Relaxed structures: CoSi

Films of CoSi with (001) faces were cut to different thicknesses. Each has the bulk's composition, and bare surfaces. The in-plane lattice was held at the bulk's, and all atoms relaxed.

The (001) surface of CoSi (P213), 11.1 Å film, relaxed in PBE (GPAW):
20
Lattice="4.441 0 0 0 4.441 0 0 0 22.7874" pbc="T T F"
Si 2.951 1.6 6.592
Co 3.756 3.806 6.631
Si 1.528 3.751 7.226
Co 0.69 1.568 7.429
Co 2.858 0.648 8.739
Si 3.749 2.906 8.758
Si 0.693 0.673 9.572
Co 1.584 2.849 9.63
Co 3.797 3.775 10.936
Si 2.916 1.507 10.988
Si 1.525 3.728 11.8
Co 0.644 1.555 11.852
Co 2.857 0.629 13.157
Si 3.748 2.894 13.215
Si 0.692 0.686 14.03
Co 1.583 2.869 14.049
Co 3.751 3.788 15.359
Si 2.913 1.531 15.562
Co 0.685 1.586 16.156
Si 1.49 3.821 16.195
